Crystal record: NiSbAs (P21/c)

NiSbAs was derived from IrSbAs (P21/c) by replacing Ir by Ni.

How was it computed?
We optimised the atoms and lattice with plane-wave r2SCAN in VASP, keeping the symmetry. For comparison we relaxed it with PBEsol (VASP).

Computing times, on virtual CPUs of a shared Intel Xeon server
Method | k-points | One run
r2SCAN (VASP) | 6×6×6 | not given
PBEsol (VASP) | 6×6×6 | not given
HSE06 (VASP) | 3×3×3 | not given
HSE03 (VASP) | 3×3×3 | not given
PBEsol+DMFT (w2dynamics) | 6×6×6 | 12 min on 8 CPUs
One run is the wall time to compute the 12-atom cell from scratch, at fixed geometry with those k-points, plus any analysis of its bands, orbitals and charges, which differs between methods. DMFT's k-points and times are for primitive cells, which can have fewer atoms, and one run covers its bands and all the iterations of its loop.

r2SCAN: This metal's shear constants change too much with the k-mesh or smearing to give. The properties listed below are for a state with no moment on Ni. The thermal expansion is from quasi-harmonic theory to first order, for the perfect crystal. Against 74 measured crystals, r2SCAN's mean coefficient was typically 10% off, and one time in ten 30% or more. PBEsol's was no worse, at 9% and 21%. The phonons were computed in supercells, with k-meshes of their own and a smearing of 0.3 eV. The learned potential's expansion is only a rough guide: typically 10% off PBEsol's, and at times a third or more. A metal's electrons add a small part, which the learned potential leaves out. The heat capacity is that of harmonic phonons and any free electrons at the static lattice, with the work of expansion. Against 65 measured crystals, the heat capacity in r2SCAN or PBEsol was typically 1.5% off, and one time in ten 5% or more.

What does the calculation predict?
Property | r2SCAN | PBEsol
Formation energy (eV/atom) | −0.234 | −0.260
Volume per atom (Å³) | 18.61 | 18.25
Mean linear thermal expansion coefficient at 300 K (10⁻⁶/K) | 9.69 | 9.48
Heat capacity at constant pressure at 300 K (J/(K·mol of atoms)) | 24.0 | 24.1

It has no band gap in r2SCAN. Dynamical mean-field theory (PBEsol+DMFT in w2dynamics; U = 8.5 eV and J = 0.93 eV on Ni d; a static U of 2 eV on As p and 2 eV on Sb p) describes the paramagnet at 600 K. Such results depend on U and J, and some true Mott insulators stay metals. The paramagnet is a Fermi liquid. It has a mass enhancement of 1.1 and no large unscreened d moment.

What is known of its stability?
At 0 K, r2SCAN finds no imaginary vibration at the zone centre.

Where are the atoms?
The crystal is monoclinic (P21/c). Its primitive cell in POSCAR format:
NiSbAs
1.0
6.189 0 0.3841
0 6.052 0
-2.1682 0 5.8267
As Sb Ni
4 4 4
Direct
0.1401 0.6402 0.3603
0.8599 0.3598 0.6397
0.8599 0.1402 0.1397
0.1401 0.8598 0.8603
0.3502 0.1307 0.6471
0.6498 0.8693 0.3529
0.6498 0.6307 0.8529
0.3502 0.3693 0.1471
0.2333 0.5109 0.741
0.7667 0.4891 0.259
0.7667 0.0109 0.759
0.2333 0.9891 0.241